C10H12Cl2AuN4O2 (P-1)

C10H12Cl2AuN4O2 was derived from C10H12Cl2CuN4O2 (P-1) by replacing Cu by Au.

Structure relaxed by r2SCAN+D3(BJ) in a DFT program.

Computing times, on virtual CPUs of a shared AMD EPYC server
Method | k-points | One run
r2SCAN+D3(BJ) | 9×5×3 | 3.9 min on 1 CPU
r2SCAN | 9×5×3 | 1.9 min on 1 CPU
HSE06+D3(BJ) | 9×5×3 | 2.8 min on 8 CPUs
One run is the wall time to compute the 31-atom cell from scratch, at fixed geometry with those k-points, plus any analysis of its bands, orbitals and charges, which differs between methods.

The formation energy's elemental references include diamond-cubic C. The density of states is a broadened average over interpolated bands, and can be 20% or more from the value at the Fermi level itself. A review of the runs doubts the band gap and density of states, as a missing or small moment may come from starting with too little spin, or none.

Formation energy (eV/atom): r2SCAN+D3(BJ) gives −0.189
Volume per atom (Å³): r2SCAN+D3(BJ) gives 10.32
Density of states within 0.4 eV of E_F (states/eV per atom): r2SCAN+D3(BJ) gives 0.09

It has no band gap in r2SCAN+D3(BJ), and the states at the Fermi level are mainly Au d and Cl p. It has none in HSE06+D3(BJ) either.

The crystal is triclinic, P-1 (No. 2), with a = 3.800 Å, b = 7.451 Å, c = 11.474 Å, α = 89.7°, β = 87.1°, γ = 80.6°. Its sites are H 2i (0.423, 0.430, 0.2481), 2i (0.710, 0.040, 0.2438), 2i (0.370, 0.620, 0.0680), 2i (0.432, 0.289, 0.4350), 2i (0.115, 0.153, 0.3891), 2i (0.031, 0.640, 0.5321); C 2i (0.491, 0.565, 0.2488), 2i (0.354, 0.097, 0.7538), 2i (0.320, 0.207, 0.6542), 2i (0.460, 0.668, 0.1481), 2i (0.179, 0.243, 0.4564); N 2i (0.399, 0.374, 0.6521), 2i (0.461, 0.163, 0.8506); O 2i (0.203, 0.134, 0.5607); Cl 2i (0.075, 0.241, 0.1110); Au 1d (1/2, 0, 0).